K6V6NiO14 (R-3)

The starting structure is that of Na6Ni7O14 (R-3), with the Ni on one of its sites replaced by V, and Na replaced by K.

VASP relaxed the atoms and the lattice in PBE+U, with PBE PAW potentials (O, K_sv, V_pv, Ni_pv), a 520 eV cutoff, Gaussian smearing of 0.05 eV, U = 3.25 eV on V d, U = 6.2 eV on Ni d and 4×4×4 k-points along the computed cell's own vectors. r2SCAN was run once at that geometry, with no U, from the same starting spins. The spins are collinear and spin–orbit coupling is left out, so no moment has an orbital part. An atom's moment is the part within a sphere round it, so the atoms' moments needn't add up to the cell's. In a test, such moments on V to Ni lay typically 0.2 to 0.4 μB from measured ordered moments. In a test, a search of spin orders like the one below ended with antiparallel spins for three in four known antiferromagnets, and with parallel ones for seven in eight ferromagnets.

Computing times, on virtual CPUs of a shared Intel Xeon server
Method | k-points | Work | Runs | Total CPU time
PBE+U (VASP) | 4×4×4 | 1 cell of 27 atoms, relaxed | 12 | 81 h
r2SCAN (VASP) | 4×4×4 | 1 cell of 27 atoms, fixed geometry | 1 | 2.9 h
A total includes any relaxation, mostly from another method's geometry, and further runs for band edges, spin states, other properties or references, whose cells and meshes can differ.

A machine-learned potential finds that the relaxed structure, once disturbed, distorts and gains about 9 meV per atom or more. In a metal, r2SCAN tends to overstate moments. The PBE+U formation energy is against the pure elements, each relaxed by the same method but with no U on V or Ni. It includes the fitted corrections of Wang et al. (2021) that the Materials Project uses: −0.687 eV for each O, −1.700 eV for each V and −2.541 eV for each Ni. In a test on known compounds, such values lay typically 0.05 eV per atom from measured enthalpies, and over 0.18 in one case of ten. It doesn't show whether the crystal is stable against other compounds.

Net spin moment of the 27-atom cell: PBE+U gives 12.00 μB, r2SCAN gives 12.01 μB
Formation energy: PBE+U gives −2.159 eV/atom
Volume: PBE+U gives 13.15 Å³ per atom

In PBE+U the state given has parallel spins, and no gap or one of under 0.1 eV. Its spins started with sizes of 3 μB on V and 3 μB on Ni. The crystal was first relaxed from a start with parallel spins, and two other patterns of signs were then tried at that geometry. The first state is the one given. The nearest other had antiparallel spins that don't cancel, with a net moment of 2.00 μB for this cell, and lay 13 meV per atom of Ni or V above it. An order that wasn't tried may lie lower. The relaxation kept the symmetry of the atoms and their starting spins. Any distortions of under 0.02 Å were then averaged out.

The crystal is trigonal (R-3). Its 27-atom cell in extended XYZ format, in Å:
27
Lattice="4.0991 2.3666 6.0979 -4.0991 2.3666 6.0979 0 -4.7333 6.0979" pbc="T T T"
O -3.544 -0.676 10.152
O -1.186 -3.407 8.142
O -0.592 -1.788 10.205
O -1.845 -0.381 8.089
O 0 0 14.2
O 1.253 -1.407 8.089
O -1.253 1.407 10.205
O -2.357 2.731 8.142
O 2.357 -2.731 10.152
O 0 0 4.094
O 0.592 1.788 8.089
O 1.845 0.381 10.205
O 1.186 3.407 10.152
O 3.544 0.676 8.142
K -0.519 -1.797 6.143
K -1.816 -0.449 12.151
K -1.297 1.348 6.143
K 1.297 -1.348 12.151
K 1.816 0.449 6.143
K 0.519 1.797 12.151
V -2.348 -2.022 9.164
V 0.577 -3.045 9.13
V -2.925 1.023 9.13
V 2.925 -1.023 9.164
V -0.577 3.045 9.164
V 2.348 2.022 9.13
Ni 0 0 9.147

Spin moments in μB, in the same order of atoms:
PBE+U: −0.05 −0.05 0.00 0.00 −0.03 0.00 0.00 −0.05 −0.05 −0.03 0.00 0.00 −0.05 −0.05 0.00 0.00 0.00 0.00 0.00 0.00 1.67 1.67 1.67 1.67 1.67 1.67 1.77
r2SCAN: −0.02 −0.02 0.02 0.02 −0.02 0.02 0.02 −0.02 −0.02 −0.02 0.02 0.02 −0.02 −0.02 0.00 0.00 0.00 0.00 0.00 0.00 1.62 1.62 1.62 1.62 1.62 1.62 1.64